Ga4Al3NAs6 (R3m)

This crystal was derived from Ga4Al3NP6 (R3m; itself made from GaP by substitution) by replacing P by As.

How was it computed?
r2SCAN: meta-GGA DFT (VASP), gave the structure
G0W0@HSE06: many-body GW (VASP), at the r2SCAN geometry
PBEsol: plane-wave DFT (VASP), relaxed for itself

Computing times, on virtual CPUs of a shared Intel Xeon server
Method | k-points | One run
r2SCAN (VASP) | 8×8×8 | 5 min on 16 CPUs
PBEsol (VASP) | 8×8×8 | 3.7 min on 8 CPUs
HSE06 (VASP) | 4×4×4 | 54 min on 16 CPUs
G0W0@HSE06 (VASP) | 3×3×3 | 2 h on 16 CPUs
One run is the wall time to compute the 14-atom cell from scratch, at fixed geometry with those k-points, plus any analysis of its bands, orbitals and charges, which differs between methods.

A machine-learned potential finds that this structure, once disturbed, distorts and gains at least 75 meV per atom. The G0W0@HSE06 gap is rough, as its basis and k-mesh aren't fully converged.

What does the calculation predict?
Method | Band gap (eV) | Formation energy (eV/atom) | Volume per atom (Å³)
r2SCAN | 0.10 | −0.437 | 20.97
G0W0@HSE06 | 0.64 | n/a | n/a
PBEsol | 0.00 | −0.295 | 20.95

The r2SCAN gap is so narrow that the bands may be crossed or inverted. evGW0@r2SCAN in the program VASP has no result, as it needs a gap in the underlying bands, and they have none.

What is known of its stability?
At 0 K, the machine-learned potential MACE-MPA-0 finds it unstable, with imaginary vibration in a supercell of 56 atoms (down to 166i cm⁻¹).

Where are the atoms?
The crystal is trigonal (R3m). Its primitive cell in extended XYZ format, in Å:
14
Lattice="-1.9483 3.3746 0 1.9483 3.3746 0 -1.9483 -1.1249 -22.3277" pbc="T T T"
N 0 4.499 -8.753
Al -1.948 3.375 -0.125
Al -1.948 3.375 -9.2
Al 0 2.25 -12.502
As -1.948 3.375 -2.578
As 0 2.25 -5.892
As -1.948 3.375 -11.638
As 0 2.25 -14.955
As -1.948 1.125 -18.272
As -1.948 3.375 -21.587
Ga 0 2.25 -3.453
Ga 0 4.499 -6.79
Ga -1.948 1.125 -15.829
Ga -1.948 3.375 -19.138